Relaxed structures: NaAgF6

In NaAgF6, one Na atom in 4 was replaced by Mg or K. All runs used one cell of 32 atoms, in which the atoms and the lattice relaxed.

NaAgF6 (R-3), relaxed in OFR2 (VASP):
{"group": "R-3", "cell": {"a": 5.061, "c": 14.547}, "sites": [["Ag", "3b", 0, 0, 0.5], ["F", "18f", 0.0137, 0.3804, 0.0905], ["Na", "3a", 0, 0, 0]]}

NaAgF6 (R-3), relaxed in LDA (SIESTA):
{"group": "R-3", "cell": {"a": 4.888, "c": 14.255}, "sites": [["Ag", "3b", 0, 0, 0.5], ["F", "18f", 0.0078, 0.618, 0.9111], ["Na", "3a", 0, 0, 0]]}

Mg substituting for Na in NaAgF6 (R-3), 1 in 4, spin-polarized, relaxed in r2SCAN (VASP):
{"group": "R-3", "cell": {"a": 10.064, "c": 14.32}, "sites": [["Ag", "3b", 0, 0, 0.5], ["Ag", "9d", 0, 0.5, 0.5], ["F", "18f", 0.0019, 0.3297, 0.9003], ["F", "18f", 0.0181, 0.8577, 0.578], ["F", "18f", 0.0222, 0.8457, 0.9216], ["F", "18f", 0.0238, 0.1749, 0.7539], ["Mg", "3a", 0, 0, 0], ["Na", "9e", 0, 0.5, 0]]}

Mg substituting for Na in NaAgF6 (R-3), 1 in 4, spin-polarized, relaxed in PBEsol (Quantum ESPRESSO):
{"group": "R-3", "cell": {"a": 10.284, "c": 14.312}, "sites": [["Ag", "3b", 0, 0, 0.5], ["Ag", "9d", 0, 0.5, 0.5], ["F", "18f", 0.0004, 0.3384, 0.5636], ["F", "18f", 0.0183, 0.8613, 0.5777], ["F", "18f", 0.0287, 0.1801, 0.7524], ["F", "18f", 0.0288, 0.8505, 0.9221], ["Mg", "3a", 0, 0, 0], ["Na", "9e", 0, 0.5, 0]]}

Mg substituting for Na in NaAgF6 (R-3), 1 in 4, spin-polarized, relaxed in OFR2 (VASP):
{"group": "R-3", "cell": {"a": 10.038, "c": 14.292}, "sites": [["Ag", "3b", 0, 0, 0.5], ["Ag", "9d", 0, 0.5, 0.5], ["F", "18f", 0.0008, 0.6733, 0.1004], ["F", "18f", 0.021, 0.8437, 0.9222], ["F", "18f", 0.0219, 0.8596, 0.5783], ["F", "18f", 0.0256, 0.1733, 0.7534], ["Mg", "3a", 0, 0, 0], ["Na", "9e", 0, 0.5, 0]]}

Mg substituting for Na in NaAgF6 (R-3), 1 in 4, spin-polarized, relaxed in LDA (SIESTA):
{"group": "R-3", "cell": {"a": 9.709, "c": 14.126}, "sites": [["Ag", "3b", 0, 0, 0.5], ["Ag", "9d", 0, 0.5, 0.5], ["F", "18f", 0.0064, 0.6548, 0.7657], ["F", "18f", 0.0089, 0.8294, 0.9239], ["F", "18f", 0.0251, 0.1621, 0.7534], ["F", "18f", 0.0317, 0.8606, 0.58], ["Mg", "3a", 0, 0, 0], ["Na", "9e", 0, 0.5, 0]]}

K substituting for Na in NaAgF6 (R-3), 1 in 4, relaxed in r2SCAN (VASP):
{"group": "R-3", "cell": {"a": 10.343, "c": 14.696}, "sites": [["Ag", "3b", 0, 0, 0.5], ["Ag", "9d", 0, 0.5, 0.5], ["F", "18f", 0.0037, 0.8525, 0.5748], ["F", "18f", 0.0124, 0.2067, 0.1082], ["F", "18f", 0.0209, 0.1802, 0.7584], ["F", "18f", 0.0222, 0.3032, 0.9236], ["K", "3a", 0, 0, 0], ["Na", "9e", 0, 0.5, 0]]}

K substituting for Na in NaAgF6 (R-3), 1 in 4, relaxed in PBEsol (Quantum ESPRESSO):
{"group": "R-3", "cell": {"a": 10.559, "c": 14.756}, "sites": [["Ag", "3b", 0, 0, 0.5], ["Ag", "9d", 0, 0.5, 0.5], ["F", "18f", 0.0041, 0.8559, 0.5744], ["F", "18f", 0.0062, 0.2039, 0.1061], ["F", "18f", 0.0216, 0.1818, 0.761], ["F", "18f", 0.0261, 0.3858, 0.5894], ["K", "3a", 0, 0, 0], ["Na", "9e", 0, 0.5, 0]]}

K substituting for Na in NaAgF6 (R-3), 1 in 4, relaxed in OFR2 (VASP):
{"group": "R-3", "cell": {"a": 10.277, "c": 14.58}, "sites": [["Ag", "3b", 0, 0, 0.5], ["Ag", "9d", 0, 0.5, 0.5], ["F", "18f", 0.0095, 0.8545, 0.5754], ["F", "18f", 0.0147, 0.2098, 0.1079], ["F", "18f", 0.0202, 0.2996, 0.9243], ["F", "18f", 0.0224, 0.1776, 0.7576], ["K", "3a", 0, 0, 0], ["Na", "9e", 0, 0.5, 0]]}

K substituting for Na in NaAgF6 (R-3), 1 in 4, relaxed in LDA (SIESTA):
{"group": "R-3", "cell": {"a": 9.989, "c": 14.158}, "sites": [["Ag", "3b", 0, 0, 0.5], ["Ag", "9d", 0, 0.5, 0.5], ["F", "18f", 0.0151, 0.2888, 0.9291], ["F", "18f", 0.0226, 0.8572, 0.5779], ["F", "18f", 0.0235, 0.1688, 0.755], ["F", "18f", 0.0254, 0.2198, 0.1087], ["K", "3a", 0, 0, 0], ["Na", "9e", 0, 0.5, 0]]}
